Tetragonal CoNiZn2 from first principles

This crystal was derived from CoCuZn2 (P4/mmm; itself made from NiZn by substitution) by replacing Cu by Ni.

Structure relaxed by PBE in the program VASP. Relaxed separately: the machine-learned potential PET-OMat-S.

Computing times, on virtual CPUs of a shared server
Method | k-points | One run
PBE (VASP) | 14×14×7 | 70 s on 1 CPU
PET-OMat-S | n/a | under 1 s on 1 CPU
One run is the wall time to compute the 4-atom cell from scratch, at fixed geometry with those k-points, plus any analysis of its bands, orbitals and charges, which differs between methods.

The density of states is a broadened average over interpolated bands, and can be 20% or more from the value at the Fermi level itself. The orbitals' densities at the program's own Fermi level add up to more than the PBE density of states. Two such values in three are over 10% too low, and some by half. The properties listed below are for a state with no moment on Co or Ni. The Fermi velocity is from interpolated bands, which at times puts it 10 to 20% too low.

The crystal is tetragonal (P4/mmm). Its primitive cell in extended XYZ format, in Å:
4
Lattice="2.89 0 0 0 2.89 0 0 0 5.7357" pbc="T T T"
Co 0 0 2.868
Ni 0 0 0
Zn 1.445 1.445 1.45
Zn 1.445 1.445 4.286

Property | PBE | PET-OMat-S
Formation energy (eV/atom) | −0.112 | −0.114
Volume per atom (Å³) | 11.98 | 11.94
Bulk modulus (GPa) | n/a | 151
Density of states at E_F (states/eV per atom) | 0.63 | n/a
Mean Fermi velocity (10⁵ m/s) | 3.1 | n/a

It has no band gap in PBE, and the states at the Fermi level are mainly Co d and Ni d.

At 0 K, PET-OMat-S finds no imaginary vibration in a supercell of 16 atoms.